Crystal record: Pb4Zn4Se2Te3S3 (Pm)

This crystal was built from Pb2Sn2SeTe3 (R3m; itself made from PbTe by substitution) by replacing 50% of the Te by S in an ordered pattern, then replacing Sn by Zn.

How was it computed?
The geometry is from PBEsol (VASP, 450 eV cutoff) under symmetry constraints. Single-point runs followed with the hybrid HSE06 (VASP). Values from the machine-learned potential PET-OMAD-S follow a separate relaxation.

Computing times, on virtual CPUs of a shared Intel Xeon server
Method | k-points | One run
PBEsol (VASP) | 6×3×2 | 3.8 min on 2 CPUs
HSE06 (VASP) | 3×2×1 | 3.6 min on 8 CPUs
PET-OMAD-S | n/a | under 1 s on 1 CPU
One run is the wall time to compute the 16-atom cell from scratch, at fixed geometry with those k-points, plus any analysis of its bands, orbitals and charges, which differs between methods.

An atom moved by 1.7 Å as the cell relaxed, so its bonds may not be those that it was built with. A machine-learned potential finds that this structure, once disturbed, distorts and gains at least 74 meV per atom. Spin-orbit coupling is left out of the properties listed below, though the crystal holds Pb and Te. The formation energy's elemental references include the S8 molecule.

What does the calculation predict?
Method | Band gap (eV) | Formation energy (eV/atom) | Volume per atom (Å³)
PBEsol | 0.20 | −0.381 | 26.18
HSE06 | 0.76 | n/a | n/a
PET-OMAD-S | n/a | −0.393 | 26.21

What is known of its stability?
At 0 K, PET-OMAD-S finds it unstable, with imaginary vibration at the zone centre (down to 44i cm⁻¹).

Where are the atoms?
The crystal is monoclinic (Pm). Its primitive cell in fractional coordinates:
a, b, c = 4.045, 7.209, 15.001 Å; α, β, γ = 106.74°, 90°, 90°
Se 0 0.2836 0.808
Se 0.5 0.7757 0.79
Zn 0.5 0.9893 0.0949
Zn 0 0.5293 0.0509
Zn 0.5 0.1327 0.8722
Zn 0 0.6362 0.8415
Te 0 0.1433 0.0154
Te 0 0.6175 0.2347
Te 0 0.4489 0.5218
S 0.5 0.6632 0.0138
S 0.5 0.1171 0.2554
S 0.5 0.9471 0.517
Pb 0 0.02 0.3614
Pb 0.5 0.5053 0.3543
Pb 0 0.868 0.6276
Pb 0.5 0.3228 0.6411